Relaxed structures: Zr2CN

One point defect at a time was put into Zr2CN: Zr vacancy (next to 2 C and 4 N); N interstitial. The perfect cell has 32 atoms. Its lattice was held, and the atoms relaxed.

A neutral Zr vacancy (next to 2 C and 4 N) in Zr2CN (P4/mmm), 32-atom cell, relaxed in PBE:
{"group": "I4/mmm", "cell": {"a": 9.306, "c": 9.298}, "sites": [["C", "4d", 0, 0.5, 0.25], ["C", "4e", 0, 0, 0.2616], ["C", "8f", 0.25, 0.25, 0.25], ["N", "8i", 0, 0.2629, 0], ["N", "8j", 0, 0.2513, 0.5], ["Zr", "2b", 0, 0, 0.5], ["Zr", "4c", 0, 0.5, 0], ["Zr", "8h", 0.2441, 0.2441, 0], ["Zr", "16n", 0, 0.2473, 0.2479]]}

A neutral N interstitial in Zr2CN (P4/mmm), 32-atom cell, relaxed in PBE:
33
Lattice="-4.6492 4.6529 -4.6529 -4.6492 -4.6529 4.6529 -4.6492 4.6529 4.6529" pbc="T T T"
Zr -6.962 2.315 -2.302
Zr -4.723 4.597 -2.234
N -6.855 2.449 -0.117
C -9.278 0.013 0.012
Zr -4.623 2.305 -0.01
N -2.326 2.326 -0.027
C -4.643 4.63 0.02
Zr -6.973 4.669 0.008
N -6.964 6.964 -0.01
N -8.417 0.795 0.794
Zr -7.049 2.175 2.174
Zr -6.962 -2.301 2.314
Zr -4.623 -0.009 2.304
N -2.326 -0.026 2.325
C -4.685 2.318 2.317
Zr -2.313 2.311 2.31
Zr -9.247 4.644 2.303
N -6.961 4.602 2.309
Zr -4.68 4.626 2.295
C -9.292 6.967 2.312
N -6.855 -0.116 2.448
C -9.395 2.404 2.403
Zr -11.483 4.535 4.534
Zr -4.723 -2.233 4.596
C -4.643 0.021 4.629
Zr -9.247 2.304 4.643
N -6.961 2.31 4.601
Zr -4.68 2.296 4.625
C -9.249 4.636 4.635
Zr -6.978 4.627 4.626
Zr -6.973 0.009 4.668
N -6.964 -0.009 6.963
C -9.292 2.313 6.966
